Relaxed structures: C16H15

Hydrostatic pressure was applied to C16H15. The atoms and the lattice relaxed at each pressure.

C16H15 (P-1), relaxed in rVV10:
{"group": "P-1", "cell": {"a": 8.199, "b": 8.449, "c": 8.918, "alpha": 63.67, "beta": 76.69, "gamma": 78.31}, "sites": [["C", "2i", 0.0476, 0.2647, 0.8453], ["C", "2i", 0.0685, 0.1067, 0.1506], ["C", "2i", 0.0706, 0.7752, 0.8179], ["C", "2i", 0.0926, 0.6231, 0.115], ["C", "2i", 0.106, 0.2778, 0.678], ["C", "2i", 0.1286, 0.1278, 0.9798], ["C", "2i", 0.1459, 0.9636, 0.2821], ["C", "2i", 0.1498, 0.64, 0.9488], ["C", "2i", 0.2427, 0.1642, 0.6413], ["C", "2i", 0.2656, 0.0083, 0.9444], ["C", "2i", 0.2809, 0.8464, 0.2489], ["C", "2i", 0.3, 0.5196, 0.9105], ["C", "2i", 0.3026, 0.1847, 0.4612], ["C", "2i", 0.3194, 0.0291, 0.7743], ["C", "2i", 0.3385, 0.8685, 0.0812], ["C", "2i", 0.3562, 0.6923, 0.3925], ["H", "2i", 0.0422, 0.3796, 0.5755], ["H", "2i", 0.0997, 0.9471, 0.4125], ["H", "2i", 0.1148, 0.7889, 0.6879], ["H", "2i", 0.154, 0.5183, 0.2178], ["H", "2i", 0.1979, 0.234, 0.388], ["H", "2i", 0.281, 0.5791, 0.4478], ["H", "2i", 0.2888, 0.4932, 0.8035], ["H", "2i", 0.313, 0.3912, 0.0204], ["H", "2i", 0.3595, 0.7285, 0.4959], ["H", "2i", 0.3607, 0.0576, 0.4567], ["H", "2i", 0.3972, 0.2797, 0.3949], ["H", "2i", 0.4178, 0.5802, 0.8775], ["H", "2i", 0.4247, 0.938, 0.7481], ["H", "2i", 0.4448, 0.7791, 0.0537], ["H", "2i", 0.4855, 0.6455, 0.3497]]}

C16H15 (P-1), at 0.5 GPa, relaxed in r2SCAN+D3(BJ):
{"group": "P-1", "cell": {"a": 8.126, "b": 8.228, "c": 8.816, "alpha": 64.2, "beta": 77.2, "gamma": 78.99}, "sites": [["C", "2i", 0.0449, 0.2658, 0.8459], ["C", "2i", 0.0655, 0.1096, 0.1515], ["C", "2i", 0.0745, 0.772, 0.8176], ["C", "2i", 0.0964, 0.6221, 0.1148], ["C", "2i", 0.1035, 0.2778, 0.6789], ["C", "2i", 0.1266, 0.1299, 0.9809], ["C", "2i", 0.1424, 0.9656, 0.2834], ["C", "2i", 0.1535, 0.6371, 0.9492], ["C", "2i", 0.2415, 0.1642, 0.643], ["C", "2i", 0.2643, 0.0097, 0.9462], ["C", "2i", 0.2786, 0.8481, 0.2509], ["C", "2i", 0.3011, 0.1831, 0.4635], ["C", "2i", 0.3038, 0.5156, 0.9125], ["C", "2i", 0.3191, 0.0303, 0.7762], ["C", "2i", 0.3374, 0.8699, 0.0835], ["C", "2i", 0.3533, 0.6939, 0.3952], ["H", "2i", 0.0388, 0.3779, 0.5762], ["H", "2i", 0.095, 0.9488, 0.4138], ["H", "2i", 0.119, 0.7848, 0.6879], ["H", "2i", 0.1586, 0.5184, 0.2179], ["H", "2i", 0.1965, 0.2298, 0.3904], ["H", "2i", 0.2748, 0.581, 0.4545], ["H", "2i", 0.2915, 0.4848, 0.8075], ["H", "2i", 0.3186, 0.3876, 0.0235], ["H", "2i", 0.3604, 0.0542, 0.4598], ["H", "2i", 0.362, 0.7344, 0.4954], ["H", "2i", 0.3945, 0.2814, 0.397], ["H", "2i", 0.4205, 0.5802, 0.8774], ["H", "2i", 0.4253, 0.9389, 0.7507], ["H", "2i", 0.4443, 0.7801, 0.0565], ["H", "2i", 0.4801, 0.643, 0.3516]]}

C16H15 (P-1), at 0.5 GPa, relaxed in rVV10:
{"group": "P-1", "cell": {"a": 8.161, "b": 8.26, "c": 8.83, "alpha": 63.98, "beta": 76.7, "gamma": 78.66}, "sites": [["C", "2i", 0.0449, 0.2682, 0.8449], ["C", "2i", 0.0652, 0.1111, 0.1525], ["C", "2i", 0.0754, 0.7696, 0.8161], ["C", "2i", 0.0975, 0.6193, 0.1153], ["C", "2i", 0.1049, 0.2805, 0.6766], ["C", "2i", 0.1266, 0.1314, 0.9805], ["C", "2i", 0.143, 0.967, 0.2851], ["C", "2i", 0.1557, 0.6349, 0.9482], ["C", "2i", 0.2435, 0.1662, 0.64], ["C", "2i", 0.2654, 0.0108, 0.9453], ["C", "2i", 0.2793, 0.8481, 0.2522], ["C", "2i", 0.3045, 0.1857, 0.4588], ["C", "2i", 0.3081, 0.514, 0.91], ["C", "2i", 0.3206, 0.0309, 0.7742], ["C", "2i", 0.3381, 0.8698, 0.0834], ["C", "2i", 0.3539, 0.6924, 0.3973], ["H", "2i", 0.0402, 0.3814, 0.5732], ["H", "2i", 0.0958, 0.9508, 0.4165], ["H", "2i", 0.12, 0.7818, 0.6855], ["H", "2i", 0.1601, 0.5151, 0.2188], ["H", "2i", 0.1997, 0.2332, 0.3854], ["H", "2i", 0.2748, 0.5792, 0.4574], ["H", "2i", 0.297, 0.483, 0.8042], ["H", "2i", 0.3236, 0.3851, 0.0219], ["H", "2i", 0.3622, 0.7326, 0.4983], ["H", "2i", 0.3642, 0.0562, 0.4548], ["H", "2i", 0.3986, 0.2842, 0.3914], ["H", "2i", 0.4249, 0.5795, 0.8738], ["H", "2i", 0.427, 0.9386, 0.7483], ["H", "2i", 0.4452, 0.7789, 0.056], ["H", "2i", 0.4814, 0.6403, 0.3534]]}

C16H15 (P-1), at 1 GPa, relaxed in r2SCAN+D3(BJ):
{"group": "P-1", "cell": {"a": 8.071, "b": 8.096, "c": 8.734, "alpha": 64.45, "beta": 77.33, "gamma": 79.21}, "sites": [["C", "2i", 0.0432, 0.2683, 0.8456], ["C", "2i", 0.0634, 0.1113, 0.1532], ["C", "2i", 0.0779, 0.7692, 0.8158], ["C", "2i", 0.1, 0.6189, 0.1153], ["C", "2i", 0.1029, 0.2794, 0.6777], ["C", "2i", 0.1256, 0.1318, 0.9816], ["C", "2i", 0.1404, 0.9662, 0.2865], ["C", "2i", 0.1581, 0.6339, 0.9484], ["C", "2i", 0.2429, 0.1654, 0.6415], ["C", "2i", 0.2651, 0.011, 0.9469], ["C", "2i", 0.2783, 0.8478, 0.254], ["C", "2i", 0.3032, 0.1837, 0.4608], ["C", "2i", 0.3099, 0.5117, 0.9109], ["C", "2i", 0.321, 0.0306, 0.776], ["C", "2i", 0.338, 0.8695, 0.0855], ["C", "2i", 0.353, 0.6915, 0.3993], ["H", "2i", 0.0373, 0.3794, 0.5742], ["H", "2i", 0.0921, 0.9489, 0.4178], ["H", "2i", 0.1231, 0.7815, 0.6854], ["H", "2i", 0.1629, 0.5149, 0.2191], ["H", "2i", 0.1979, 0.2301, 0.3873], ["H", "2i", 0.2736, 0.5771, 0.4591], ["H", "2i", 0.2976, 0.478, 0.8061], ["H", "2i", 0.3251, 0.3829, 0.0232], ["H", "2i", 0.3622, 0.7332, 0.5002], ["H", "2i", 0.3628, 0.0527, 0.4576], ["H", "2i", 0.3972, 0.2835, 0.3938], ["H", "2i", 0.4266, 0.579, 0.8746], ["H", "2i", 0.4282, 0.9383, 0.7505], ["H", "2i", 0.4458, 0.7789, 0.0584], ["H", "2i", 0.4804, 0.6397, 0.3556]]}

C16H15 (P-1), at 1.5 GPa, relaxed in r2SCAN+D3(BJ):
{"group": "P-1", "cell": {"a": 7.636, "b": 8.192, "c": 8.643, "alpha": 78.58, "beta": 67.1, "gamma": 80.28}, "sites": [["C", "2i", 0.0104, 0.8308, 0.3929], ["C", "2i", 0.11, 0.6149, 0.5998], ["C", "2i", 0.1287, 0.6758, 0.4331], ["C", "2i", 0.2032, 0.8464, 0.8998], ["C", "2i", 0.2058, 0.4067, 0.8088], ["C", "2i", 0.2195, 0.4688, 0.6411], ["C", "2i", 0.2647, 0.595, 0.3034], ["C", "2i", 0.2976, 0.2029, 0.0283], ["C", "2i", 0.317, 0.2639, 0.8479], ["C", "2i", 0.3559, 0.3855, 0.5084], ["C", "2i", 0.3585, 0.7698, 0.7571], ["C", "2i", 0.3804, 0.4501, 0.3371], ["C", "2i", 0.3836, 0.8317, 0.5893], ["C", "2i", 0.4519, 0.1846, 0.7166], ["C", "2i", 0.4735, 0.6284, 0.7921], ["C", "2i", 0.4739, 0.2423, 0.5459], ["H", "2i", 0.0054, 0.6779, 0.7013], ["H", "2i", 0.0378, 0.1814, 0.7071], ["H", "2i", 0.0914, 0.9399, 0.3505], ["H", "2i", 0.0952, 0.76, 0.9735], ["H", "2i", 0.1057, 0.4731, 0.9096], ["H", "2i", 0.1153, 0.1445, 0.4953], ["H", "2i", 0.1329, 0.9615, 0.8535], ["H", "2i", 0.1813, 0.1231, 0.0935], ["H", "2i", 0.2593, 0.8764, 0.9882], ["H", "2i", 0.2671, 0.3071, 0.0992], ["H", "2i", 0.2801, 0.6427, 0.1732], ["H", "2i", 0.2948, 0.9415, 0.5603], ["H", "2i", 0.4282, 0.1306, 0.0359], ["H", "2i", 0.4518, 0.578, 0.9229], ["H", "2i", 0.4578, 0.9252, 0.2556]]}

C16H15 (P-1), at 1.5 GPa, relaxed in rVV10:
{"group": "P-1", "cell": {"a": 7.65, "b": 8.26, "c": 8.657, "alpha": 78.1, "beta": 67.18, "gamma": 80.07}, "sites": [["C", "2i", 0.0105, 0.8342, 0.3911], ["C", "2i", 0.1081, 0.6151, 0.6002], ["C", "2i", 0.1272, 0.6773, 0.4325], ["C", "2i", 0.2035, 0.4046, 0.8112], ["C", "2i", 0.2048, 0.8457, 0.9003], ["C", "2i", 0.2175, 0.4682, 0.6424], ["C", "2i", 0.2626, 0.5963, 0.3026], ["C", "2i", 0.2948, 0.1984, 0.0326], ["C", "2i", 0.3153, 0.2616, 0.851], ["C", "2i", 0.3541, 0.3853, 0.5093], ["C", "2i", 0.3604, 0.7697, 0.7569], ["C", "2i", 0.3781, 0.4506, 0.337], ["C", "2i", 0.385, 0.8321, 0.588], ["C", "2i", 0.4507, 0.1831, 0.7191], ["C", "2i", 0.4725, 0.2418, 0.5475], ["C", "2i", 0.4761, 0.628, 0.7925], ["H", "2i", 0.0035, 0.678, 0.702], ["H", "2i", 0.04, 0.1764, 0.7087], ["H", "2i", 0.0944, 0.9418, 0.3462], ["H", "2i", 0.0972, 0.7588, 0.9755], ["H", "2i", 0.1026, 0.4702, 0.9126], ["H", "2i", 0.1144, 0.1387, 0.4966], ["H", "2i", 0.1328, 0.9605, 0.8538], ["H", "2i", 0.1775, 0.1188, 0.0973], ["H", "2i", 0.2615, 0.8762, 0.9885], ["H", "2i", 0.2643, 0.3013, 0.1047], ["H", "2i", 0.2779, 0.6446, 0.1715], ["H", "2i", 0.2961, 0.9424, 0.5583], ["H", "2i", 0.4255, 0.1248, 0.0412], ["H", "2i", 0.4549, 0.5774, 0.9242], ["H", "2i", 0.459, 0.9273, 0.2526]]}

C16H15 (P-1), at 1.5 GPa, relaxed in r2SCAN+D4:
{"group": "P-1", "cell": {"a": 7.643, "b": 8.217, "c": 8.662, "alpha": 78.62, "beta": 67.17, "gamma": 80.24}, "sites": [["C", "2i", 0.0116, 0.831, 0.3919], ["C", "2i", 0.1103, 0.6155, 0.5986], ["C", "2i", 0.1292, 0.6761, 0.4323], ["C", "2i", 0.2045, 0.8459, 0.8988], ["C", "2i", 0.2051, 0.4076, 0.8075], ["C", "2i", 0.2192, 0.4695, 0.6401], ["C", "2i", 0.2652, 0.5954, 0.3033], ["C", "2i", 0.2963, 0.2045, 0.0267], ["C", "2i", 0.316, 0.2652, 0.8467], ["C", "2i", 0.3555, 0.3863, 0.5079], ["C", "2i", 0.3595, 0.7691, 0.7565], ["C", "2i", 0.3802, 0.4506, 0.3372], ["C", "2i", 0.385, 0.8309, 0.589], ["C", "2i", 0.4505, 0.1858, 0.7158], ["C", "2i", 0.4729, 0.2435, 0.5455], ["C", "2i", 0.474, 0.6279, 0.7916], ["H", "2i", 0.0057, 0.6785, 0.6999], ["H", "2i", 0.0369, 0.181, 0.7078], ["H", "2i", 0.0932, 0.9393, 0.3492], ["H", "2i", 0.0976, 0.7594, 0.9732], ["H", "2i", 0.105, 0.474, 0.9079], ["H", "2i", 0.1137, 0.1435, 0.4968], ["H", "2i", 0.1332, 0.96, 0.8525], ["H", "2i", 0.1794, 0.1259, 0.0918], ["H", "2i", 0.2608, 0.8771, 0.9863], ["H", "2i", 0.2669, 0.3084, 0.0972], ["H", "2i", 0.281, 0.643, 0.1732], ["H", "2i", 0.2966, 0.9407, 0.56], ["H", "2i", 0.4263, 0.1314, 0.0346], ["H", "2i", 0.4519, 0.5775, 0.9221], ["H", "2i", 0.4597, 0.924, 0.2562]]}

C16H15 (P-1), at 2 GPa, relaxed in r2SCAN+D3(BJ):
{"group": "P-1", "cell": {"a": 7.581, "b": 8.124, "c": 8.579, "alpha": 78.7, "beta": 67.28, "gamma": 80.66}, "sites": [["C", "2i", 0.0101, 0.8325, 0.3915], ["C", "2i", 0.1101, 0.6163, 0.5999], ["C", "2i", 0.1278, 0.6764, 0.4323], ["C", "2i", 0.202, 0.8474, 0.9011], ["C", "2i", 0.2056, 0.4072, 0.8108], ["C", "2i", 0.2192, 0.4692, 0.642], ["C", "2i", 0.2627, 0.5942, 0.3023], ["C", "2i", 0.2957, 0.2018, 0.0321], ["C", "2i", 0.3164, 0.2635, 0.8505], ["C", "2i", 0.3551, 0.3848, 0.5089], ["C", "2i", 0.3586, 0.7715, 0.7575], ["C", "2i", 0.3789, 0.449, 0.3367], ["C", "2i", 0.3833, 0.8329, 0.5886], ["C", "2i", 0.4516, 0.1838, 0.7187], ["C", "2i", 0.4736, 0.2415, 0.547], ["C", "2i", 0.4746, 0.63, 0.7931], ["H", "2i", 0.0063, 0.6807, 0.7016], ["H", "2i", 0.0382, 0.1796, 0.7096], ["H", "2i", 0.0925, 0.9423, 0.3492], ["H", "2i", 0.0928, 0.7601, 0.9734], ["H", "2i", 0.106, 0.4744, 0.912], ["H", "2i", 0.1164, 0.1427, 0.4966], ["H", "2i", 0.1323, 0.9637, 0.855], ["H", "2i", 0.1791, 0.1204, 0.0962], ["H", "2i", 0.2574, 0.8764, 0.9917], ["H", "2i", 0.2637, 0.3063, 0.1042], ["H", "2i", 0.2771, 0.641, 0.1713], ["H", "2i", 0.2936, 0.9425, 0.5592], ["H", "2i", 0.4267, 0.1298, 0.0408], ["H", "2i", 0.4535, 0.5802, 0.9248], ["H", "2i", 0.458, 0.9264, 0.253]]}

C16H15 (P-1), at 2 GPa, relaxed in rVV10:
{"group": "P-1", "cell": {"a": 7.596, "b": 8.202, "c": 8.599, "alpha": 78.26, "beta": 67.33, "gamma": 80.41}, "sites": [["C", "2i", 0.0098, 0.8353, 0.3907], ["C", "2i", 0.1083, 0.6162, 0.6009], ["C", "2i", 0.1263, 0.6776, 0.4324], ["C", "2i", 0.2035, 0.8468, 0.9018], ["C", "2i", 0.2039, 0.405, 0.8133], ["C", "2i", 0.2175, 0.4685, 0.6436], ["C", "2i", 0.2608, 0.5954, 0.3021], ["C", "2i", 0.2939, 0.1969, 0.036], ["C", "2i", 0.3154, 0.261, 0.8533], ["C", "2i", 0.3536, 0.3846, 0.5099], ["C", "2i", 0.3602, 0.7711, 0.7576], ["C", "2i", 0.3768, 0.4494, 0.3368], ["C", "2i", 0.3843, 0.8332, 0.5878], ["C", "2i", 0.451, 0.1822, 0.7209], ["C", "2i", 0.4726, 0.2409, 0.5484], ["C", "2i", 0.4771, 0.6296, 0.7934], ["H", "2i", 0.0045, 0.6803, 0.7031], ["H", "2i", 0.0403, 0.1751, 0.7105], ["H", "2i", 0.094, 0.7594, 0.9754], ["H", "2i", 0.0944, 0.9437, 0.347], ["H", "2i", 0.1038, 0.4716, 0.915], ["H", "2i", 0.1164, 0.1382, 0.4968], ["H", "2i", 0.1326, 0.963, 0.8552], ["H", "2i", 0.1767, 0.1155, 0.0994], ["H", "2i", 0.2597, 0.8754, 0.9923], ["H", "2i", 0.2614, 0.3001, 0.1093], ["H", "2i", 0.2748, 0.6428, 0.1703], ["H", "2i", 0.2944, 0.9433, 0.5578], ["H", "2i", 0.4253, 0.1242, 0.0453], ["H", "2i", 0.4566, 0.5796, 0.9257], ["H", "2i", 0.4584, 0.9286, 0.2505]]}

C16H15 (P-1), at 2 GPa, relaxed in r2SCAN+D4:
{"group": "P-1", "cell": {"a": 7.586, "b": 8.16, "c": 8.6, "alpha": 78.71, "beta": 67.33, "gamma": 80.55}, "sites": [["C", "2i", 0.0108, 0.8324, 0.3912], ["C", "2i", 0.1102, 0.6164, 0.5992], ["C", "2i", 0.1282, 0.6766, 0.4321], ["C", "2i", 0.2033, 0.8468, 0.9001], ["C", "2i", 0.2052, 0.4077, 0.8096], ["C", "2i", 0.2189, 0.4697, 0.6412], ["C", "2i", 0.2634, 0.5948, 0.3025], ["C", "2i", 0.2954, 0.203, 0.0303], ["C", "2i", 0.3158, 0.2644, 0.8492], ["C", "2i", 0.355, 0.3856, 0.5085], ["C", "2i", 0.3593, 0.7706, 0.757], ["C", "2i", 0.3791, 0.4498, 0.3368], ["C", "2i", 0.3843, 0.8321, 0.5886], ["C", "2i", 0.4507, 0.1848, 0.7178], ["C", "2i", 0.4729, 0.2423, 0.5467], ["C", "2i", 0.4746, 0.6291, 0.7925], ["H", "2i", 0.0064, 0.6805, 0.7007], ["H", "2i", 0.0379, 0.1796, 0.7095], ["H", "2i", 0.0933, 0.9414, 0.3486], ["H", "2i", 0.095, 0.7596, 0.9734], ["H", "2i", 0.1055, 0.475, 0.9103], ["H", "2i", 0.1153, 0.1423, 0.4971], ["H", "2i", 0.1326, 0.962, 0.854], ["H", "2i", 0.1782, 0.1229, 0.0945], ["H", "2i", 0.2591, 0.8767, 0.9897], ["H", "2i", 0.2646, 0.3072, 0.1019], ["H", "2i", 0.2783, 0.6416, 0.1717], ["H", "2i", 0.295, 0.9419, 0.5591], ["H", "2i", 0.426, 0.1304, 0.039], ["H", "2i", 0.4531, 0.579, 0.9238], ["H", "2i", 0.4592, 0.9254, 0.2539]]}
